Relaxed structures: CaCd2P2

In CaCd2P2, a fraction x of the Ca atoms was replaced by Sr. Every composition used one cell of 10 atoms with 2 of these sites, and the atoms and the lattice relaxed.

CaCd2P2 (C2/m), relaxed in PBEsol (VASP):
{"group": "C2/m", "cell": {"a": 7.363, "b": 4.253, "c": 6.931, "beta": 90.0}, "sites": [["Ca", "2a", 0, 0, 0], ["Cd", "4i", 0.1667, 0.5, 0.6381], ["P", "4i", 0.1666, 0.5, 0.2383]]}

CaCd2P2 (C2/m), relaxed in LDA (GPAW):
{"group": "C2/m", "cell": {"a": 7.27, "b": 4.2, "c": 6.842, "beta": 90.0}, "sites": [["Ca", "2a", 0, 0, 0], ["Cd", "4i", 0.1667, 0.5, 0.6381], ["P", "4i", 0.1666, 0.5, 0.2384]]}

SrCaCd4P4 (C2/m), relaxed in PBEsol (VASP):
{"group": "C2/m", "cell": {"a": 15.96, "b": 4.288, "c": 7.417, "beta": 117.68}, "sites": [["Ca", "2d", 0, 0.5, 0.5], ["Cd", "4i", 0.1814, 0.5, 0.0149], ["Cd", "4i", 0.1822, 0, 0.515], ["P", "4i", 0.1227, 0, 0.7857], ["P", "4i", 0.123, 0.5, 0.2935], ["Sr", "2a", 0, 0, 0]]}

SrCaCd4P4 (C2/m), relaxed in LDA (GPAW):
{"group": "C2/m", "cell": {"a": 15.766, "b": 4.235, "c": 7.326, "beta": 117.68}, "sites": [["Ca", "2d", 0, 0.5, 0.5], ["Cd", "4i", 0.1813, 0.5, 0.0149], ["Cd", "4i", 0.1822, 0, 0.515], ["P", "4i", 0.1229, 0, 0.7858], ["P", "4i", 0.1232, 0.5, 0.2938], ["Sr", "2a", 0, 0, 0]]}

SrCd2P2 (C2/m), relaxed in PBEsol (VASP):
{"group": "C2/m", "cell": {"a": 7.471, "b": 4.315, "c": 7.19, "beta": 90.01}, "sites": [["Cd", "4i", 0.1667, 0.5, 0.635], ["P", "4i", 0.1667, 0.5, 0.2522], ["Sr", "2a", 0, 0, 0]]}
